Computed properties of CaIn2PbIBr5 (P1)

This crystal was derived from CaIn2PbBr6 (R3) by replacing 16.7% of the Br by I in an ordered pattern.

How was it computed?
The geometry is from r2SCAN (our DFT code, 500 eV cutoff). Values from the hybrid HSE06 (our DFT code) and PBEsol (our DFT code) follow a separate relaxation.

Computing times, on virtual CPUs of a shared AMD EPYC server
Method | k-points | One run
r2SCAN (our DFT code) | 4×4×4 | 2.7 min on 1 CPU
PBEsol (our DFT code) | 4×4×4 | 98 s on 1 CPU
DD-r2SCANH (VASP) | 2×2×2 | not given
HSE06 (our DFT code) | 2×2×2 | 79 s on 1 CPU
One run is the wall time to compute the 10-atom cell from scratch, at fixed geometry with those k-points, plus any analysis of its bands, orbitals and charges, which differs between methods. One run of DD-r2SCANH (VASP) leaves out the run for its permittivity. Semilocal runs correct the energies, forces and stresses of HSE06 (our DFT code) for a coarse k-mesh, and a single run's time leaves them out.

Spin-orbit coupling is left out of the properties listed below, though the crystal holds I and Pb. The formation energy's elemental references include the Br2 molecule and the I2 molecule. The HSE06 k-mesh is coarse, which can put its gap about 0.05 eV off.

Where are the atoms?
data_CaIn2PbIBr5
_symmetry_space_group_name_H-M 'P1'
_symmetry_Int_Tables_number 1
_cell_length_a 7.873
_cell_length_b 8.084
_cell_length_c 8.164
_cell_angle_alpha 119.26
_cell_angle_beta 118.13
_cell_angle_gamma 90.03
loop_
_atom_site_label
_atom_site_fract_x
_atom_site_fract_y
_atom_site_fract_z
Ca1 0.0164 0.0072 0.0155
I1 0.6638 0.7592 0.5072
Br1 0.8567 0.7702 0.1106
Br2 0.3032 0.808 0.9543
Br3 0.3332 0.2709 0.4842
Br4 0.14 0.2931 0.9446
Br5 0.7628 0.251 0.1058
In1 0.1856 0.6255 0.4142
In2 0.7125 0.1305 0.4168
Pb1 0.4936 0.4884 0.9827

What is known of its stability?
At 0 K, r2SCAN finds no imaginary vibration at the zone centre.

What does the calculation predict?
Property | Method and value
Band gap (eV) | r2SCAN gives 3.23, HSE06 gives 3.68, PBEsol gives 2.68
Formation energy (eV/atom) | r2SCAN gives −1.349, HSE06 gives −1.242, PBEsol gives −1.184
Volume per atom (Å³) | r2SCAN gives 38.13, HSE06 gives 38.95, PBEsol gives 36.53
Mean static permittivity | r2SCAN gives 18.3, PBEsol gives 14.7

In r2SCAN the valence edge is mainly In s and Br p.